Orthorhombic BaZnGa2Ge from first principles

BaZnGa2Ge was built from BaZnGa2Al (I-4m2) by replacing Al by Ge, then rearranging the Ge and Zn atoms into a pattern of space group F222.

Structure relaxed by r2SCAN in the program VASP. Relaxed separately: PBEsol (GPAW) and the machine-learned potential PET-OMat-S.

Computing times, on virtual CPUs of a shared Intel Xeon server
Method | k-points | One run
r2SCAN (VASP) | 5×5×5 | not given
r2SCAN (GPAW) | 5×5×5 | 29 min on 8 CPUs
PBEsol (GPAW) | 5×5×5 | 3.8 min on 6 CPUs
PET-OMat-S | n/a | under 1 s on 1 CPU
One run is the wall time to compute the 15-atom cell from scratch, at fixed geometry with those k-points, plus any analysis of its bands, orbitals and charges, which differs between methods.

The density of states is a broadened average over interpolated bands, and can be 20% or more from the value at the Fermi level itself.

{"space_group": "F222 (No. 22)", "abc_angstrom": [6.493, 10.545, 19.454], "angles": [90, 90, 90], "sites": [["Ge", "8h", 0.25, 0.25, 0.582], ["Zn", "4c", 0.25, 0.25, 0.25], ["Zn", "8h", 0.25, 0.25, 0.0833], ["Ge", "4d", 0.25, 0.25, 0.75], ["Ga", "16k", 0.0062, 0.1246, 0.1664], ["Ga", "8f", 0, 0.3779, 0], ["Ba", "8g", 0, 0, 0.3332], ["Ba", "4a", 0, 0, 0]]}

At 0 K, PET-OMat-S finds no imaginary vibration in a supercell of 60 atoms. In r2SCAN another ordering, of space group C2, lies 3 meV/atom lower.

Formation energy (eV/atom): r2SCAN gives −0.419, PBEsol gives −0.399, PET-OMat-S gives −0.375
Volume per atom (Å³): r2SCAN gives 22.20, PBEsol gives 21.74, PET-OMat-S gives 23.10
Bulk modulus (GPa): PET-OMat-S gives 46
Density of states within 0.4 eV of E_F (states/eV per atom): r2SCAN gives 0.30, PBEsol gives 0.32

It has no band gap in r2SCAN.